Relaxed structures: Li2MnBr4

In Li2MnBr4, one Li atom in 8 was replaced by Zn, Cd or Pt. All runs used one cell of 28 atoms, in which the atoms and the lattice relaxed.

Li2MnBr4 (Cmmm), spin-polarized, relaxed in r2SCAN:
{"group": "Cmmm", "cell": {"a": 7.793, "b": 11.042, "c": 3.873}, "sites": [["Br", "4g", 0.24, 0.5, 0], ["Br", "4j", 0, 0.2569, 0.5], ["Li", "4e", 0.25, 0.25, 0], ["Mn", "2c", 0, 0.5, 0.5]]}

Li2MnBr4 (Cmmm), spin-polarized, relaxed in r2SCAN+rVV10:
{"group": "Cmmm", "cell": {"a": 7.696, "b": 10.922, "c": 3.842}, "sites": [["Br", "4g", 0.2433, 0.5, 0], ["Br", "4j", 0, 0.255, 0.5], ["Li", "4e", 0.25, 0.25, 0], ["Mn", "2c", 0, 0.5, 0.5]]}

Li2MnBr4 (Cmmm), spin-polarized, relaxed in HSE06:
{"group": "Cmmm", "cell": {"a": 7.83, "b": 11.088, "c": 3.884}, "sites": [["Br", "4g", 0.2387, 0.5, 0], ["Br", "4j", 0, 0.2575, 0.5], ["Li", "4e", 0.25, 0.25, 0], ["Mn", "2c", 0, 0.5, 0.5]]}

Zn substituting for Li in Li2MnBr4 (Cmmm), 1 in 8, spin-polarized, relaxed in r2SCAN:
{"group": "C2/m", "cell": {"a": 13.501, "b": 15.565, "c": 7.871, "beta": 124.65}, "sites": [["Br", "4i", 0.2445, 0.5, 0.7247], ["Br", "4i", 0.249, 0, 0.7414], ["Br", "8j", 0.0065, 0.375, 0.2546], ["Br", "8j", 0.0104, 0.1282, 0.2686], ["Br", "8j", 0.2493, 0.2478, 0.2606], ["Li", "2b", 0, 0.5, 0], ["Li", "2c", 0, 0, 0.5], ["Li", "2d", 0, 0.5, 0.5], ["Li", "4g", 0, 0.25, 0], ["Li", "4h", 0, 0.2543, 0.5], ["Mn", "8j", 0.2486, 0.3742, 0.4926], ["Zn", "2a", 0, 0, 0]]}

Zn substituting for Li in Li2MnBr4 (Cmmm), 1 in 8, spin-polarized, relaxed in PBEsol:
{"group": "C2/m", "cell": {"a": 13.236, "b": 15.289, "c": 7.738, "beta": 124.79}, "sites": [["Br", "4i", 0.245, 0, 0.2626], ["Br", "4i", 0.2488, 0, 0.742], ["Br", "8j", 0.005, 0.3757, 0.2552], ["Br", "8j", 0.0078, 0.1253, 0.2593], ["Br", "8j", 0.2499, 0.2517, 0.74], ["Li", "2b", 0, 0.5, 0], ["Li", "2c", 0, 0, 0.5], ["Li", "2d", 0, 0.5, 0.5], ["Li", "4g", 0, 0.252, 0], ["Li", "4h", 0, 0.2553, 0.5], ["Mn", "8j", 0.2497, 0.3744, 0.494], ["Zn", "2a", 0, 0, 0]]}

Zn substituting for Li in Li2MnBr4 (Cmmm), 1 in 8, spin-polarized, relaxed in r2SCAN+rVV10:
{"group": "C2/m", "cell": {"a": 13.342, "b": 15.442, "c": 7.763, "beta": 124.56}, "sites": [["Br", "4i", 0.2451, 0.5, 0.7284], ["Br", "4i", 0.2489, 0, 0.7451], ["Br", "8j", 0.0046, 0.3752, 0.2526], ["Br", "8j", 0.0085, 0.1283, 0.2664], ["Br", "8j", 0.2494, 0.2477, 0.2569], ["Li", "2b", 0, 0.5, 0], ["Li", "2c", 0, 0, 0.5], ["Li", "2d", 0, 0.5, 0.5], ["Li", "4g", 0, 0.2499, 0], ["Li", "4h", 0, 0.2547, 0.5], ["Mn", "8j", 0.2485, 0.3742, 0.4922], ["Zn", "2a", 0, 0, 0]]}

Cd substituting for Li in Li2MnBr4 (Cmmm), 1 in 8, spin-polarized, relaxed in r2SCAN:
{"group": "C2/m", "cell": {"a": 13.533, "b": 15.638, "c": 7.976, "beta": 124.17}, "sites": [["Br", "4i", 0.2355, 0.5, 0.7061], ["Br", "4i", 0.2485, 0, 0.742], ["Br", "8j", 0.0062, 0.3746, 0.2517], ["Br", "8j", 0.0142, 0.1316, 0.2817], ["Br", "8j", 0.2488, 0.2456, 0.2621], ["Cd", "2a", 0, 0, 0], ["Li", "2b", 0, 0.5, 0], ["Li", "2c", 0, 0, 0.5], ["Li", "2d", 0, 0.5, 0.5], ["Li", "4g", 0, 0.2506, 0], ["Li", "4h", 0, 0.257, 0.5], ["Mn", "8j", 0.2465, 0.3734, 0.4849]]}

Cd substituting for Li in Li2MnBr4 (Cmmm), 1 in 8, spin-polarized, relaxed in PBEsol:
{"group": "C2/m", "cell": {"a": 13.263, "b": 15.369, "c": 7.837, "beta": 124.22}, "sites": [["Br", "4i", 0.2433, 0.5, 0.7147], ["Br", "4i", 0.2485, 0, 0.7439], ["Br", "8j", 0.0045, 0.3753, 0.2519], ["Br", "8j", 0.0121, 0.1292, 0.2745], ["Br", "8j", 0.2494, 0.2458, 0.2613], ["Cd", "2a", 0, 0, 0], ["Li", "2b", 0, 0.5, 0], ["Li", "2c", 0, 0, 0.5], ["Li", "2d", 0, 0.5, 0.5], ["Li", "4g", 0, 0.2521, 0], ["Li", "4h", 0, 0.2584, 0.5], ["Mn", "8j", 0.2471, 0.3735, 0.4846]]}

Cd substituting for Li in Li2MnBr4 (Cmmm), 1 in 8, spin-polarized, relaxed in r2SCAN+rVV10:
{"group": "C2/m", "cell": {"a": 13.369, "b": 15.514, "c": 7.856, "beta": 124.06}, "sites": [["Br", "4i", 0.2362, 0.5, 0.7098], ["Br", "4i", 0.248, 0, 0.7459], ["Br", "8j", 0.0044, 0.375, 0.2498], ["Br", "8j", 0.0123, 0.1321, 0.2793], ["Br", "8j", 0.2488, 0.2455, 0.258], ["Cd", "2a", 0, 0, 0], ["Li", "2b", 0, 0.5, 0], ["Li", "2c", 0, 0, 0.5], ["Li", "2d", 0, 0.5, 0.5], ["Li", "4g", 0, 0.2498, 0], ["Li", "4h", 0, 0.258, 0.5], ["Mn", "8j", 0.2465, 0.3733, 0.4843]]}

Pt substituting for Li in Li2MnBr4 (Cmmm), 1 in 8, spin-polarized, relaxed in r2SCAN:
28
Lattice="-7.9438 -0.0104 -0.164 4.1241 -5.5689 7.9541 4.1395 5.4156 7.8402" pbc="T T T"
Mn -3.866 0.037 1.892
Br -5.785 0.067 3.772
Br -2.011 -0.161 3.884
Li -1.913 2.61 4.049
Li -1.999 -2.848 4.066
Br -4.21 -2.746 5.559
Mn -3.93 -0.132 5.765
Br 0.116 2.757 5.789
Br -3.824 2.565 5.876
Br -0.012 -2.869 6.009
Br -1.977 -0.167 7.702
Li -1.828 2.661 7.748
Pt -1.836 -2.832 7.805
Li 2.144 2.666 7.83
Br -1.695 -5.496 7.908
Li 2.136 -2.827 7.887
Br 2.231 -0.084 7.938
Br 0.168 2.756 9.621
Br 4.284 -2.784 9.765
Mn 4.146 -0.093 9.858
Br 4.171 2.574 9.871
Br 0.538 -2.918 10.052
Li -1.743 2.711 11.448
Li -1.672 -2.815 11.544
Br 2.347 -0.126 11.844
Br 6.064 -0.111 11.77
Mn 4.265 -0.144 13.756
Br 6.18 -0.153 15.676

Pt substituting for Li in Li2MnBr4 (Cmmm), 1 in 8, spin-polarized, relaxed in PBEsol:
28
Lattice="-7.8431 -0.0186 -0.1497 4.0547 -5.4648 7.8053 4.0812 5.3499 7.7127" pbc="T T T"
Mn -3.822 0.052 1.867
Br -5.721 0.066 3.717
Br -1.988 -0.154 3.822
Li -1.989 -2.802 3.979
Li -1.864 2.572 3.977
Br -4.162 -2.716 5.48
Mn -3.887 -0.139 5.673
Br 0.125 2.718 5.713
Br -3.775 2.528 5.777
Br -0.01 -2.808 5.894
Br -1.964 -0.186 7.584
Li -1.814 2.631 7.626
Pt -1.827 -2.776 7.672
Li 2.095 -2.767 7.747
Li 2.108 2.64 7.701
Br -1.69 -5.367 7.76
Br 2.185 -0.064 7.797
Br 0.148 2.734 9.475
Br 4.199 -2.726 9.6
Mn 4.066 -0.074 9.689
Br 4.09 2.563 9.689
Br 0.508 -2.836 9.865
Li -1.763 2.691 11.275
Li -1.666 -2.75 11.366
Br 2.297 -0.111 11.647
Br 5.973 -0.073 11.56
Mn 4.204 -0.109 13.518
Br 6.085 -0.12 15.41

Pt substituting for Li in Li2MnBr4 (Cmmm), 1 in 8, spin-polarized, relaxed in r2SCAN+rVV10:
28
Lattice="-7.801 -0.0115 -0.1461 4.0332 -5.4804 7.8593 4.0493 5.3891 7.788" pbc="T T T"
Mn -3.813 0.052 1.884
Br -5.727 0.061 3.756
Li -1.993 -2.801 3.948
Br -1.945 -0.127 3.854
Li -1.857 2.603 4
Br -4.118 -2.723 5.526
Mn -3.859 -0.117 5.725
Br -3.776 2.581 5.818
Br 0.117 2.732 5.776
Br -0.012 -2.794 5.912
Pt -1.82 -2.773 7.734
Br -1.915 -0.124 7.656
Li -1.811 2.662 7.699
Br -1.724 -5.422 7.813
Li 2.081 -2.767 7.807
Li 2.089 2.668 7.772
Br 2.144 -0.062 7.856
Br 0.153 2.743 9.579
Br 4.174 -2.74 9.703
Mn 4.046 -0.064 9.769
Br 4.061 2.604 9.768
Br 0.479 -2.822 9.943
Li -1.766 2.721 11.398
Li -1.646 -2.745 11.52
Br 2.245 -0.084 11.74
Br 5.966 -0.061 11.663
Mn 4.165 -0.081 13.634
Br 6.068 -0.083 15.547

Pt substituting for Li in Li2MnBr4 (Cmmm), 1 in 8, spin-polarized, relaxed in HSE06:
28
Lattice="-8.0452 -0.0062 -0.1754 4.1897 -5.63 8.0236 4.2004 5.3995 7.8585" pbc="T T T"
Mn -3.898 0.013 1.895
Br -5.823 0.08 3.779
Br -2.062 -0.207 3.904
Li -1.982 2.608 4.107
Li -1.973 -2.876 4.238
Br -4.289 -2.766 5.568
Mn -3.987 -0.14 5.788
Br 0.093 2.744 5.77
Br -3.847 2.546 5.937
Br -0.004 -2.921 6.097
Br -2.026 -0.214 7.725
Li -1.842 2.636 7.771
Pt -1.848 -2.878 7.853
Li 2.175 -2.875 7.941
Li 2.18 2.639 7.858
Br -1.669 -5.543 7.982
Br 2.288 -0.109 7.991
Br 0.162 2.727 9.605
Br 4.354 -2.829 9.785
Mn 4.213 -0.125 9.912
Br 4.267 2.535 9.947
Br 0.594 -2.991 10.139
Li -1.703 2.665 11.434
Li -1.722 -2.881 11.469
Br 6.134 -0.19 11.831
Br 2.416 -0.161 11.91
Mn 4.337 -0.226 13.829
Br 6.263 -0.242 15.749
